Relaxed structures: BaSrCa2Te8

In BaSrCa2Te8, every Te atom was replaced by S or Se. Each began in the structure of BaSrCa2Te8, and the atoms and the lattice relaxed within its symmetry.

BaSrCa2S8 (P422), relaxed in PBEsol (VASP):
{"group": "P422", "cell": {"a": 5.972, "c": 7.537}, "sites": [["Ba", "1c", 0.5, 0.5, 0], ["Ca", "1b", 0, 0, 0.5], ["Ca", "1d", 0.5, 0.5, 0.5], ["S", "8p", 0.1164, 0.3673, 0.2693], ["Sr", "1a", 0, 0, 0]]}

BaSrCa2S8 (P422), relaxed in r2SCAN (VASP):
{"group": "P422", "cell": {"a": 6.067, "c": 7.615}, "sites": [["Ba", "1c", 0.5, 0.5, 0], ["Ca", "1b", 0, 0, 0.5], ["Ca", "1d", 0.5, 0.5, 0.5], ["S", "8p", 0.1155, 0.3708, 0.269], ["Sr", "1a", 0, 0, 0]]}

BaSrCa2Se8 (P422), relaxed in PBEsol (VASP):
{"group": "P422", "cell": {"a": 6.293, "c": 7.884}, "sites": [["Ba", "1c", 0.5, 0.5, 0], ["Ca", "1b", 0, 0, 0.5], ["Ca", "1d", 0.5, 0.5, 0.5], ["Se", "8p", 0.1257, 0.3546, 0.2682], ["Sr", "1a", 0, 0, 0]]}

BaSrCa2Se8 (P422), relaxed in r2SCAN (VASP):
{"group": "P422", "cell": {"a": 6.403, "c": 7.949}, "sites": [["Ba", "1c", 0.5, 0.5, 0], ["Ca", "1b", 0, 0, 0.5], ["Ca", "1d", 0.5, 0.5, 0.5], ["Se", "8p", 0.1248, 0.3597, 0.268], ["Sr", "1a", 0, 0, 0]]}

BaSrCa2Se8 (P422), held on the lattice of BaSrCa2Te8, relaxed in HSE06 (VASP):
{"group": "P422", "cell": {"a": 6.977, "c": 8.402}, "sites": [["Ba", "1c", 0.5, 0.5, 0], ["Ca", "1b", 0, 0, 0.5], ["Ca", "1d", 0.5, 0.5, 0.5], ["Se", "8p", 0.1179, 0.3719, 0.2652], ["Sr", "1a", 0, 0, 0]]}

BaSrCa2Se8 (P422), held on the lattice of BaSrCa2Te8, relaxed in PBEsol (VASP):
{"group": "P422", "cell": {"a": 6.869, "c": 8.3}, "sites": [["Ba", "1c", 0.5, 0.5, 0], ["Ca", "1b", 0, 0, 0.5], ["Ca", "1d", 0.5, 0.5, 0.5], ["Se", "8p", 0.1178, 0.3649, 0.2658], ["Sr", "1a", 0, 0, 0]]}

BaSrCa2Se8 (P422), held on the lattice of BaSrCa2Te8, relaxed in r2SCAN (VASP):
{"group": "P422", "cell": {"a": 7.013, "c": 8.408}, "sites": [["Ba", "1c", 0.5, 0.5, 0], ["Ca", "1b", 0, 0, 0.5], ["Ca", "1d", 0.5, 0.5, 0.5], ["Se", "8p", 0.1177, 0.3706, 0.2653], ["Sr", "1a", 0, 0, 0]]}
